Relaxed structures: TiRu

The outermost plane of Ti on both faces of a (110) film of TiRu was replaced by Al, Fe or Ta. The film has 8 atoms in its cell. They relaxed, at the in-plane lattice that an earlier step gave it.

A (110) film of TiRu, about 9 Å thick, relaxed in PBEsol (Quantum ESPRESSO):
8
Lattice="3.0462 0 0 0 4.308 0 0 0 19.4591" pbc="T T F"
Ti 0 2.154 6.505
Ru 1.523 0 6.63
Ti 0 0 8.625
Ru 1.523 2.154 8.656
Ru 1.523 0 10.803
Ti 0 2.154 10.834
Ru 1.523 2.154 12.829
Ti 0 0 12.954

A (110) film of TiRu, about 9 Å thick, with Al for the outermost Ti, relaxed in PBEsol (Quantum ESPRESSO):
8
Lattice="3.0462 0 0 0 4.308 0 0 0 19.468" pbc="T T F"
Ru 1.523 0 6.621
Al 0 2.154 6.601
Ti 0 0 8.596
Ru 1.523 2.154 8.716
Ru 1.523 0 10.752
Ti 0 2.154 10.872
Ru 1.523 2.154 12.847
Al 0 0 12.867

A (110) film of TiRu, about 9 Å thick, with Fe for the outermost Ti, spin-polarized, relaxed in PBEsol (Quantum ESPRESSO):
8
Lattice="3.0462 0 0 0 4.308 0 0 0 19.468" pbc="T T F"
Fe 0 2.154 6.609
Ru 1.523 0 6.688
Ti 0 0 8.622
Ru 1.523 2.154 8.674
Ru 1.523 0 10.794
Ti 0 2.154 10.846
Ru 1.523 2.154 12.78
Fe 0 0 12.859

A (110) film of TiRu, about 9 Å thick, with Ta for the outermost Ti, relaxed in PBEsol (Quantum ESPRESSO):
8
Lattice="3.0462 0 0 0 4.308 0 0 0 19.468" pbc="T T F"
Ta 0 2.154 6.392
Ru 1.523 0 6.606
Ti 0 0 8.636
Ru 1.523 2.154 8.636
Ru 1.523 0 10.832
Ti 0 2.154 10.832
Ru 1.523 2.154 12.862
Ta 0 0 13.076
